Relaxed structures: Si2CGe

In Si2CGe, every Si atom was replaced by Sn or Pb. Each began in the structure of Si2CGe, and the atoms and the lattice relaxed within its symmetry.

Sn2CGe (R3m), relaxed in PBEsol (VASP):
{"group": "R3m", "cell": {"a": 3.918, "c": 39.357}, "sites": [["C", "3a", 0, 0, 0.2561], ["C", "3a", 0, 0, 0.9942], ["Ge", "3a", 0, 0, 0.507], ["Ge", "3a", 0, 0, 0.7456], ["Sn", "3a", 0, 0, 0.0498], ["Sn", "3a", 0, 0, 0.3119], ["Sn", "3a", 0, 0, 0.5741], ["Sn", "3a", 0, 0, 0.8115]]}

Pb2CGe (R3m), unstable to distortion according to a learned potential, relaxed in PBEsol (VASP):
{"group": "R3m", "cell": {"a": 4.057, "c": 41.511}, "sites": [["C", "3a", 0, 0, 0.256], ["C", "3a", 0, 0, 0.9944], ["Ge", "3a", 0, 0, 0.5075], ["Ge", "3a", 0, 0, 0.746], ["Pb", "3a", 0, 0, 0.049], ["Pb", "3a", 0, 0, 0.3117], ["Pb", "3a", 0, 0, 0.5743], ["Pb", "3a", 0, 0, 0.8111]]}
